Relaxed structures: Al2O3

Biaxial strain was applied to Al2O3 in the (001) plane. Positive strain is tensile. The atoms and the rest of the lattice relaxed, so that the only stress is the imposed one.

Al2O3 (C2/m), -2% biaxial strain in the (001) plane, relaxed in r2SCAN (our DFT code):
{"group": "C2/m", "cell": {"a": 11.571, "b": 2.851, "c": 5.681, "beta": 103.96}, "sites": [["Al", "4i", 0.095, 0, 0.3008], ["Al", "4i", 0.1577, 0.5, 0.8192], ["O", "4i", 0.0064, 0.5, 0.2472], ["O", "4i", 0.1651, 0, 0.6114], ["O", "4i", 0.1719, 0, 0.0631]]}

Al2O3 (C2/m), -2% biaxial strain in the (001) plane, relaxed in LDA (VASP):
{"group": "C2/m", "cell": {"a": 11.474, "b": 2.842, "c": 5.674, "beta": 104.12}, "sites": [["Al", "4i", 0.0971, 0, 0.3026], ["Al", "4i", 0.1574, 0.5, 0.8201], ["O", "4i", 0.0071, 0.5, 0.2496], ["O", "4i", 0.1679, 0, 0.6139], ["O", "4i", 0.1712, 0, 0.0603]]}

Al2O3 (C2/m), -1% biaxial strain in the (001) plane, relaxed in r2SCAN (our DFT code):
{"group": "C2/m", "cell": {"a": 11.689, "b": 2.88, "c": 5.648, "beta": 103.98}, "sites": [["Al", "4i", 0.0924, 0, 0.2981], ["Al", "4i", 0.1579, 0.5, 0.8181], ["O", "4i", 0.0055, 0.5, 0.2446], ["O", "4i", 0.1627, 0, 0.6099], ["O", "4i", 0.1728, 0, 0.0651]]}

Al2O3 (C2/m), -1% biaxial strain in the (001) plane, relaxed in LDA (VASP):
{"group": "C2/m", "cell": {"a": 11.591, "b": 2.871, "c": 5.633, "beta": 104.06}, "sites": [["Al", "4i", 0.0939, 0, 0.2993], ["Al", "4i", 0.1579, 0.5, 0.8189], ["O", "4i", 0.0058, 0.5, 0.246], ["O", "4i", 0.1648, 0, 0.6117], ["O", "4i", 0.1723, 0, 0.0628]]}

Al2O3 (C2/m), +1% biaxial strain in the (001) plane, relaxed in r2SCAN (our DFT code):
{"group": "C2/m", "cell": {"a": 11.925, "b": 2.939, "c": 5.596, "beta": 104.16}, "sites": [["Al", "4i", 0.0888, 0, 0.2937], ["Al", "4i", 0.158, 0.5, 0.8165], ["O", "4i", 0.0045, 0.5, 0.2414], ["O", "4i", 0.1588, 0, 0.6084], ["O", "4i", 0.1741, 0, 0.0687]]}

Al2O3 (C2/m), +1% biaxial strain in the (001) plane, relaxed in LDA (VASP):
{"group": "C2/m", "cell": {"a": 11.825, "b": 2.929, "c": 5.572, "beta": 104.19}, "sites": [["Al", "4i", 0.0893, 0, 0.2941], ["Al", "4i", 0.1582, 0.5, 0.8171], ["O", "4i", 0.0043, 0.5, 0.2416], ["O", "4i", 0.1602, 0, 0.6094], ["O", "4i", 0.1738, 0, 0.0669]]}

Al2O3 (C2/m), +2% biaxial strain in the (001) plane, relaxed in r2SCAN (our DFT code):
{"group": "C2/m", "cell": {"a": 12.043, "b": 2.968, "c": 5.576, "beta": 104.31}, "sites": [["Al", "4i", 0.0874, 0, 0.292], ["Al", "4i", 0.1579, 0.5, 0.8161], ["O", "4i", 0.0043, 0.5, 0.2405], ["O", "4i", 0.1572, 0, 0.6082], ["O", "4i", 0.1746, 0, 0.0704]]}

Al2O3 (C2/m), +2% biaxial strain in the (001) plane, relaxed in LDA (VASP):
{"group": "C2/m", "cell": {"a": 11.943, "b": 2.958, "c": 5.548, "beta": 104.33}, "sites": [["Al", "4i", 0.0876, 0, 0.292], ["Al", "4i", 0.1581, 0.5, 0.8165], ["O", "4i", 0.0039, 0.5, 0.2402], ["O", "4i", 0.1582, 0, 0.609], ["O", "4i", 0.1744, 0, 0.0688]]}

Al2O3 (C2/m), +2% biaxial strain in the (001) plane, other dimensions held, relaxed in r2SCAN (our DFT code):
{"group": "C2/m", "cell": {"a": 12.043, "b": 2.968, "c": 5.627, "beta": 104.32}, "sites": [["Al", "4i", 0.0882, 0, 0.2932], ["Al", "4i", 0.1576, 0.5, 0.8164], ["O", "4i", 0.0049, 0.5, 0.2406], ["O", "4i", 0.1568, 0, 0.6087], ["O", "4i", 0.1745, 0, 0.0704]]}

Al2O3 (C2/m), +2% biaxial strain in the (001) plane, other dimensions held, relaxed in PBEsol (our DFT code):
{"group": "C2/m", "cell": {"a": 12.049, "b": 2.978, "c": 5.642, "beta": 104.34}, "sites": [["Al", "4i", 0.0883, 0, 0.2935], ["Al", "4i", 0.1576, 0.5, 0.8167], ["O", "4i", 0.0048, 0.5, 0.2406], ["O", "4i", 0.1574, 0, 0.6094], ["O", "4i", 0.1744, 0, 0.0695]]}

Al2O3 (C2/m), +2% biaxial strain in the (001) plane, other dimensions held, relaxed in LDA (VASP):
{"group": "C2/m", "cell": {"a": 11.943, "b": 2.958, "c": 5.607, "beta": 104.37}, "sites": [["Al", "4i", 0.0886, 0, 0.2934], ["Al", "4i", 0.1577, 0.5, 0.8171], ["O", "4i", 0.0046, 0.5, 0.2405], ["O", "4i", 0.1578, 0, 0.6097], ["O", "4i", 0.1744, 0, 0.0687]]}
